Crystal record: CrWCN (R3m)

CrWCN was modelled from TiMoCN (R3m; itself made from NbN by substitution) by replacing Ti by Zr, then replacing Zr by Cr, then replacing Mo by W.

Structure relaxed by PBE in the program VASP. Relaxed separately: the machine-learned potential SevenNet-0.

Computing times, on virtual CPUs of a shared server
Method | k-points | One run
PBE (VASP) | 15×15×15 | 3.5 min on 2 CPUs
SevenNet-0 | n/a | under 1 s on 1 CPU
One run is the wall time to compute the 4-atom cell from scratch, at fixed geometry with those k-points, plus any analysis of its bands, orbitals and charges, which differs between methods.

A machine-learned potential finds that this structure, once disturbed, distorts and gains at least 153 meV per atom. The density of states is a broadened average over interpolated bands, and can be 20% or more from the value at the Fermi level itself. The formation energy's elemental references include diamond-cubic C. The Fermi velocity is from interpolated bands, which at times puts it 10 to 20% too low. Bulk CrWCN was computed with parallel spins. At its relaxed geometry under PBE, the lower of two antiparallel starts ends within 15 meV per magnetic atom, so the true order is left open.

data_CrWCN
_symmetry_space_group_name_H-M 'R3m'
_symmetry_Int_Tables_number 160
_cell_length_a 3.044
_cell_length_b 3.044
_cell_length_c 14.742
_cell_angle_alpha 90
_cell_angle_beta 90
_cell_angle_gamma 120
loop_
_atom_site_label
_atom_site_fract_x
_atom_site_fract_y
_atom_site_fract_z
C1 0 0 0.0097
N1 0 0 0.5051
Cr1 0 0 0.7298
W1 0 0 0.2554

Property | Method and value
Formation energy (eV/atom) | PBE gives −0.082, SevenNet-0 gives −0.107
Spin moment per atom (μB) | PBE gives 0.25
Volume per atom (Å³) | PBE gives 9.86, SevenNet-0 gives 9.81
Density of states at E_F (states/eV per atom) | PBE gives 0.26
Mean Fermi velocity (10⁵ m/s) | PBE gives 4.0

It has no band gap in PBE, and the states at the Fermi level are mainly Cr d and W d.

At 0 K, SevenNet-0 finds it unstable, with imaginary vibration at the zone centre (down to 176i cm⁻¹).